Relaxed structures: Al2SiO5

In Al2SiO5, a fraction x of the Al atoms was replaced by Ga. Every composition used one cell of 16 atoms with 4 of these sites, and the atoms and the lattice relaxed.

Al3GaSi2O10 (Cm), relaxed in PBEsol:
{"group": "Cm", "cell": {"a": 9.328, "b": 3.558, "c": 9.152, "beta": 90.41}, "sites": [["Al", "2a", 0.139, 0, 0.0664], ["Al", "2a", 0.3642, 0.5, 0.5754], ["Al", "2a", 0.3668, 0.5, 0.9356], ["Ga", "2a", 0.1282, 0, 0.4289], ["O", "2a", 0.0536, 0, 0.6228], ["O", "2a", 0.0563, 0, 0.8837], ["O", "2a", 0.183, 0.5, 0.3962], ["O", "2a", 0.1926, 0.5, 0.0841], ["O", "2a", 0.2388, 0.5, 0.7523], ["O", "2a", 0.2661, 0, 0.2397], ["O", "2a", 0.3129, 0, 0.5976], ["O", "2a", 0.3145, 0, 0.9103], ["O", "2a", 0.4329, 0.5, 0.3877], ["O", "2a", 0.4502, 0.5, 0.1207], ["Si", "2a", 0.1854, 0, 0.753], ["Si", "2a", 0.3155, 0.5, 0.2457]]}

AlGaSiO5 (Cmc21), relaxed in PBEsol:
{"group": "Cmc2_1", "cell": {"a": 3.548, "b": 9.468, "c": 9.23}, "sites": [["Al", "4a", 0, 0.1397, 0.9261], ["Ga", "4a", 0, 0.125, 0.5666], ["O", "4a", 0, 0.0472, 0.374], ["O", "4a", 0, 0.0682, 0.1107], ["O", "4a", 0, 0.2685, 0.7588], ["O", "4a", 0, 0.3063, 0.409], ["O", "4a", 0, 0.3181, 0.1033], ["Si", "4a", 0, 0.1841, 0.2514]]}

AlGa3Si2O10 (Cm), relaxed in PBEsol:
{"group": "Cm", "cell": {"a": 9.561, "b": 3.572, "c": 9.267, "beta": 90.53}, "sites": [["Al", "2a", 0.3621, 0.5, 0.9302], ["Ga", "2a", 0.1294, 0, 0.067], ["Ga", "2a", 0.1325, 0, 0.4241], ["Ga", "2a", 0.3727, 0.5, 0.5748], ["O", "2a", 0.0494, 0, 0.8767], ["O", "2a", 0.0654, 0, 0.6164], ["O", "2a", 0.1894, 0.5, 0.3964], ["O", "2a", 0.1903, 0.5, 0.0926], ["O", "2a", 0.2321, 0.5, 0.7604], ["O", "2a", 0.2707, 0, 0.2475], ["O", "2a", 0.3102, 0, 0.9084], ["O", "2a", 0.3162, 0, 0.6082], ["O", "2a", 0.4384, 0.5, 0.1145], ["O", "2a", 0.4403, 0.5, 0.3807], ["Si", "2a", 0.1851, 0, 0.755], ["Si", "2a", 0.3156, 0.5, 0.2472]]}

Ga2SiO5 (Cmcm), relaxed in r2SCAN:
{"group": "Cmcm", "cell": {"a": 3.554, "b": 9.661, "c": 9.325}, "sites": [["Ga", "8f", 0, 0.1298, 0.573], ["O", "4c", 0, 0.2725, 0.75], ["O", "8f", 0, 0.0605, 0.1186], ["O", "8f", 0, 0.3118, 0.1015], ["Si", "4c", 0, 0.1847, 0.25]]}

Ga2SiO5 (Cmcm), relaxed in PBEsol:
{"group": "Cmcm", "cell": {"a": 3.578, "b": 9.676, "c": 9.322}, "sites": [["Ga", "8f", 0, 0.1309, 0.5728], ["O", "4c", 0, 0.2718, 0.75], ["O", "8f", 0, 0.0599, 0.1186], ["O", "8f", 0, 0.3107, 0.1011], ["Si", "4c", 0, 0.1845, 0.25]]}
